Computed properties of Ca2PtAu (P4/mmm)

The starting structure is a calculated one from the Alexandria database (agm003187233).

Structure relaxed by r2SCAN in our DFT code. Relaxed separately: the hybrid HSE06 (our DFT code).

Computing times, on virtual CPUs of a shared AMD EPYC server
Method | k-points | One run
r2SCAN (our DFT code) | 10×10×5 | 28 s on 1 CPU
SCAN (VASP) | 10×10×5 | not given
TM (VASP) | 10×10×5 | not given
HSE06 (our DFT code) | 8×8×4 | 39 s on 2 CPUs
HISS (our DFT code) | 8×8×4 | 42 s on 2 CPUs
One run is the wall time to compute the 4-atom cell from scratch, at fixed geometry with those k-points, plus any analysis of its bands, orbitals and charges, which differs between methods.

The plasma energy is the unscreened one, from the bands' slopes on the Fermi surface, which was sampled on a fine grid of its own, and not on the k-mesh. It is not the plasmon's energy, which is shifted by transitions between bands. Among metals that have been measured, Drude fits to optical data mostly come within 10% of such values for simple and noble metals. They are up to about 40% lower for transition metals and their compounds, and lower still for strongly correlated ones. The mean over directions is a root mean square. Spin-orbit coupling can matter with Au and Pt: in tests on metals with 5d elements, it lowered the plasma energy by 5% typically and 17% at most. The resistivity is only the part that phonons cause in a perfect, ordered crystal, by the Boltzmann equation with harmonic phonons and no thermal expansion. In tests, half of 74 compounds measured 1.1 to 2 times r2SCAN's value, or 1.2 to 2.1 times PBEsol's, in part from their defects. A quarter measured more, carbides often several times as much, and a few about a third less than was computed. Spin-orbit coupling is left out, and can matter with Au or Pt: in tests with Ta, W, Re, Ir and Pt, leaving it out put the resistivity 4 to 36% low. The mean over directions is the inverse of the mean conductivity, and is near a polycrystal's value. HSE06 tends to make a metal's bands too wide and its moments too large, so a GGA is often nearer to measurement.

The crystal is tetragonal (P4/mmm). Its primitive cell in extended XYZ format, in Å:
4
Lattice="3.5436 0 0 0 3.5436 0 0 0 7.075" pbc="T T T"
Ca 0 0 1.673
Ca 0 0 5.402
Pt 1.772 1.772 0
Au 1.772 1.772 3.538

Property | Method and value
Formation energy (eV/atom) | r2SCAN gives −0.893, HSE06 gives −0.815
Volume per atom (Å³) | r2SCAN gives 22.21, HSE06 gives 22.73
Resistivity from phonons at 300 K (mean over directions), in μΩ cm | r2SCAN gives 11.6
Drude plasma energy (mean over directions), in eV | r2SCAN gives 5.77

It has no band gap in r2SCAN. It has none in HSE06 or HISS either.

At 0 K, r2SCAN finds no imaginary vibration in a supercell of 128 atoms.